Tetragonal Cs2SrMgI2Br4 from first principles

This crystal was derived from Cs2CaMgBr6 (Fm-3m) by replacing 33.3% of the Br by I in an ordered pattern, then replacing Ca by Sr.

How was it computed?
The geometry is from r2SCAN (our DFT code, 500 eV cutoff) under symmetry constraints. Values from PBEsol (our DFT code) follow a separate relaxation.

Computing times, on virtual CPUs of a shared Intel Xeon server
Method | k-points | One run
r2SCAN (our DFT code) | 4×4×4 | 2.8 min on 1 CPU
PBEsol (our DFT code) | 4×4×4 | 98 s on 1 CPU
r2SCAN+SOC (our DFT code) | 4×4×4 | 3.5 min on 2 CPUs
DD-r2SCANH (VASP) | 2×2×2 | not given
HSE06 (VASP) | 2×2×2 | not given
One run is the wall time to compute the 10-atom cell from scratch, at fixed geometry with those k-points, plus any analysis of its bands, orbitals and charges, which differs between methods. One run of DD-r2SCANH (VASP) leaves out the run for its permittivity. Semilocal runs correct the energies, forces and stresses of HSE06 (VASP) for a coarse k-mesh, and a single run's time leaves them out.

A machine-learned potential finds that this structure, once disturbed, distorts and gains at least 7 meV per atom. Spin-orbit coupling is left out of the properties listed below, though the crystal holds I. The formation energy's elemental references include the Br2 molecule and the I2 molecule.

Where are the atoms?
The crystal is tetragonal (I4/mmm). Its primitive cell in extended XYZ format, in Å:
10
Lattice="0 5.6582 5.6582 6.1721 0 5.6582 6.1721 5.6582 0" pbc="T T T"
Mg 6.172 5.658 5.658
Sr 0 0 0
I 3.217 5.658 5.658
I 9.127 5.658 5.658
Br 6.172 2.997 5.658
Br 6.172 8.319 5.658
Br 6.172 5.658 2.997
Br 6.172 5.658 8.319
Cs 3.086 2.829 2.829
Cs 9.258 8.487 8.487

What does the calculation predict?
Property | Method and value
Band gap (eV) | r2SCAN gives 4.45, PBEsol gives 3.68
Formation energy (eV/atom) | r2SCAN gives −2.057, PBEsol gives −1.845
Volume per atom (Å³) | r2SCAN gives 39.52, PBEsol gives 38.08
Harmonic-mean electron mass (m_e) | r2SCAN gives 0.312, PBEsol gives 0.286

In r2SCAN the gap is direct; the valence edge is mainly I p and Br p. The hybrid DD-r2SCANH in the program VASP disagrees on the band gap, giving 6.39 eV.

What is known of its stability?
At 0 K, r2SCAN finds it unstable, with imaginary vibration at the zone centre (down to 26i cm⁻¹).